Relaxed structures: RuCoNi

Films of RuCoNi were cut with (001) or (100) faces. Each has the bulk's composition, and bare surfaces. Indices refer to the conventional cell of the ordered crystal (P21/m). On the hexagonal axes of the simpler crystal in which Co and Ru aren't told apart, (001) is of the type {0001} and (100) is of the type {10-10}. The in-plane lattice was held at the bulk's, and all atoms relaxed.

The (001) surface of RuCoNi (P21/m), 12.3 Å film, spin-polarized, relaxed in PBEsol:
12
Lattice="2.5556 0 0 0 4.3456 0 0 0 23.3431" pbc="T T F"
Ru 0.639 0.358 6.579
Co 1.917 2.523 6.582
Ni 1.917 1.062 8.616
Ni 0.639 3.194 8.555
Ru 1.917 3.928 10.639
Co 0.639 1.79 10.668
Ru 0.639 0.34 12.704
Co 1.917 2.478 12.675
Ni 0.639 3.206 14.727
Ni 1.917 1.074 14.788
Co 0.639 1.745 16.761
Ru 1.917 3.91 16.764

The (100) surface of RuCoNi (P21/m), 8.7 Å film, spin-polarized, relaxed in PBEsol:
12
Lattice="2.5556 0 0 0 6.1721 0 0 0 20.9332" pbc="T T F"
Ru 0.639 1.95 6.616
Ni 1.917 6.098 7.335
Co 0.639 4.053 7.875
Co 1.917 2.08 8.663
Ni 0.639 0.044 9.407
Ru 1.917 4.138 10.041
Ru 0.639 2.07 10.892
Ni 1.917 6.165 11.526
Co 0.639 4.128 12.271
Co 1.917 2.156 13.058
Ni 0.639 0.11 13.598
Ru 1.917 4.259 14.317
